Relaxed structures: KBiZr2O6

Biaxial strain was applied to KBiZr2O6 in the (010) plane. Positive strain is tensile. Indices refer to the conventional cell of the ordered crystal (C2/m). The atoms and the rest of the lattice relaxed, so that the only stress is the imposed one.

KBiZr2O6 (C2/m), -0.75% biaxial strain in the (010) plane, relaxed in PBE:
{"group": "C2/m", "cell": {"a": 11.806, "b": 5.825, "c": 5.896, "beta": 113.88}, "sites": [["Bi", "2a", 0, 0, 0], ["K", "2d", 0, 0.5, 0.5], ["O", "4i", 0.1396, 0, 0.8117], ["O", "8j", 0.1375, 0.2446, 0.3223], ["Zr", "4i", 0.2265, 0, 0.6021]]}

KBiZr2O6 (C2/m), +0.75% biaxial strain in the (010) plane, relaxed in PBE:
{"group": "C2/m", "cell": {"a": 11.985, "b": 5.764, "c": 5.985, "beta": 113.88}, "sites": [["Bi", "2a", 0, 0, 0], ["K", "2d", 0, 0.5, 0.5], ["O", "4i", 0.1332, 0, 0.7993], ["O", "8j", 0.1399, 0.2447, 0.3204], ["Zr", "4i", 0.224, 0, 0.6004]]}

KBiZr2O6 (C2/m), +1.5% biaxial strain in the (010) plane, relaxed in PBE:
{"group": "C2/m", "cell": {"a": 12.074, "b": 5.735, "c": 6.03, "beta": 113.88}, "sites": [["Bi", "2a", 0, 0, 0], ["K", "2d", 0, 0.5, 0.5], ["O", "4i", 0.1306, 0, 0.7942], ["O", "8j", 0.1411, 0.2446, 0.3198], ["Zr", "4i", 0.2229, 0, 0.5997]]}

KBiZr2O6 (C2/m), +1.5% biaxial strain in the (010) plane, other dimensions held, relaxed in PBE:
{"group": "C2/m", "cell": {"a": 12.074, "b": 5.795, "c": 6.03, "beta": 113.88}, "sites": [["Bi", "2a", 0, 0, 0], ["K", "2d", 0, 0.5, 0.5], ["O", "4i", 0.1306, 0, 0.7923], ["O", "8j", 0.1414, 0.2441, 0.3193], ["Zr", "4i", 0.2232, 0, 0.5985]]}
